Relaxed structures: OsSe2Br12

In OsSe2Br12, every Se atom was replaced by S or Te. Each began in the structure of OsSe2Br12, and the atoms and the lattice relaxed within its symmetry.

OsSe2Br12 (C2/m), spin-polarized, relaxed in r2SCAN+rVV10:
{"group": "C2/m", "cell": {"a": 14.02, "b": 11.112, "c": 6.432, "beta": 114.15}, "sites": [["Br", "4i", 0.1216, 0, 0.8082], ["Br", "4i", 0.14, 0.5, 0.3146], ["Br", "8j", 0.1096, 0.1572, 0.2645], ["Br", "8j", 0.1246, 0.3372, 0.7913], ["Os", "2a", 0, 0, 0], ["Se", "4i", 0.2162, 0.5, 0.7198]]}

OsSe2Br12 (C2/m), spin-polarized, relaxed in rVV10:
{"group": "C2/m", "cell": {"a": 14.188, "b": 11.103, "c": 6.411, "beta": 114.57}, "sites": [["Br", "4i", 0.1211, 0, 0.803], ["Br", "4i", 0.1349, 0.5, 0.2959], ["Br", "8j", 0.1122, 0.1589, 0.2688], ["Br", "8j", 0.1212, 0.3313, 0.7926], ["Os", "2a", 0, 0, 0], ["Se", "4i", 0.2104, 0.5, 0.7131]]}

OsTe2Br12 (C2/m), spin-polarized, relaxed in rVV10:
{"group": "C2/m", "cell": {"a": 14.543, "b": 11.308, "c": 6.514, "beta": 114.09}, "sites": [["Br", "4i", 0.1189, 0, 0.8037], ["Br", "4i", 0.1313, 0.5, 0.2788], ["Br", "8j", 0.1058, 0.1578, 0.2672], ["Br", "8j", 0.1179, 0.3273, 0.7833], ["Os", "2a", 0, 0, 0], ["Te", "4i", 0.2169, 0.5, 0.7127]]}

OsS2Br12 (C2/m), held on the lattice of OsSe2Br12, spin-polarized, relaxed in r2SCAN+rVV10:
{"group": "C2/m", "cell": {"a": 14.0, "b": 11.111, "c": 6.434, "beta": 114.0}, "sites": [["Br", "4i", 0.102, 0, 0.7678], ["Br", "4i", 0.1111, 0.5, 0.429], ["Br", "8j", 0.1162, 0.1592, 0.248], ["Br", "8j", 0.1358, 0.3439, 0.9448], ["Os", "2a", 0, 0, 0], ["S", "4i", 0.1962, 0.5, 0.8029]]}

OsS2Br12 (C2/m), held on the lattice of OsSe2Br12, spin-polarized, relaxed in rVV10:
{"group": "C2/m", "cell": {"a": 14.171, "b": 11.101, "c": 6.413, "beta": 114.45}, "sites": [["Br", "4i", 0.1036, 0, 0.7665], ["Br", "4i", 0.1077, 0.5, 0.4139], ["Br", "8j", 0.1167, 0.1604, 0.2589], ["Br", "8j", 0.136, 0.3405, 0.9506], ["Os", "2a", 0, 0, 0], ["S", "4i", 0.1952, 0.5, 0.7978]]}
